Relaxed structures: Hf3Sn3N8

Biaxial strain was applied to Hf3Sn3N8 in the (11-20) plane. Positive strain is tensile. Indices refer to the conventional cell of the ordered crystal (R-3m). On the cubic axes of the simpler crystal in which Sn and Hf aren't told apart, (11-20) is of the type {110}. The atoms and the rest of the lattice relaxed, so that the only stress is the imposed one.

Hf3Sn3N8 (R-3m), -2% biaxial strain in the (11-20) plane, relaxed in PBEsol (VASP):
{"group": "C2/m", "cell": {"a": 10.798, "b": 6.488, "c": 6.242, "beta": 125.0}, "sites": [["Hf", "2c", 0, 0, 0.5], ["Hf", "4e", 0.25, 0.25, 0], ["N", "4i", 0.2425, 0, 0.7642], ["N", "4i", 0.2458, 0, 0.2263], ["N", "8j", 0.0069, 0.2336, 0.7534], ["Sn", "2a", 0, 0, 0], ["Sn", "4i", 0.1236, 0.5, 0.3711]]}

Hf3Sn3N8 (R-3m), -1% biaxial strain in the (11-20) plane, relaxed in PBEsol (VASP):
{"group": "C2/m", "cell": {"a": 10.908, "b": 6.44, "c": 6.306, "beta": 125.0}, "sites": [["Hf", "2c", 0, 0, 0.5], ["Hf", "4e", 0.25, 0.25, 0], ["N", "4i", 0.2412, 0, 0.762], ["N", "4i", 0.2448, 0, 0.226], ["N", "8j", 0.0081, 0.2343, 0.7548], ["Sn", "2a", 0, 0, 0], ["Sn", "4i", 0.125, 0.5, 0.3726]]}

Hf3Sn3N8 (R-3m), +1% biaxial strain in the (11-20) plane, relaxed in PBEsol (VASP):
{"group": "C2/m", "cell": {"a": 11.128, "b": 6.353, "c": 6.433, "beta": 125.0}, "sites": [["Hf", "2c", 0, 0, 0.5], ["Hf", "4e", 0.25, 0.25, 0], ["N", "4i", 0.239, 0, 0.7581], ["N", "4i", 0.2432, 0, 0.2252], ["N", "8j", 0.0101, 0.2352, 0.7572], ["Sn", "2a", 0, 0, 0], ["Sn", "4i", 0.1272, 0.5, 0.3748]]}

Hf3Sn3N8 (R-3m), +2% biaxial strain in the (11-20) plane, relaxed in PBEsol (VASP):
{"group": "C2/m", "cell": {"a": 11.238, "b": 6.315, "c": 6.497, "beta": 125.0}, "sites": [["Hf", "2c", 0, 0, 0.5], ["Hf", "4e", 0.25, 0.25, 0], ["N", "4i", 0.238, 0, 0.7566], ["N", "4i", 0.2426, 0, 0.2248], ["N", "8j", 0.011, 0.2354, 0.7583], ["Sn", "2a", 0, 0, 0], ["Sn", "4i", 0.128, 0.5, 0.3756]]}

Hf3Sn3N8 (R-3m), +2% biaxial strain in the (11-20) plane, other dimensions held, relaxed in PBEsol (VASP):
{"group": "C2/m", "cell": {"a": 11.238, "b": 6.395, "c": 6.497, "beta": 125.0}, "sites": [["Hf", "2c", 0, 0, 0.5], ["Hf", "4e", 0.25, 0.25, 0], ["N", "4i", 0.2385, 0, 0.7582], ["N", "4i", 0.2431, 0, 0.2241], ["N", "8j", 0.0107, 0.2346, 0.7574], ["Sn", "2a", 0, 0, 0], ["Sn", "4i", 0.1272, 0.5, 0.3749]]}
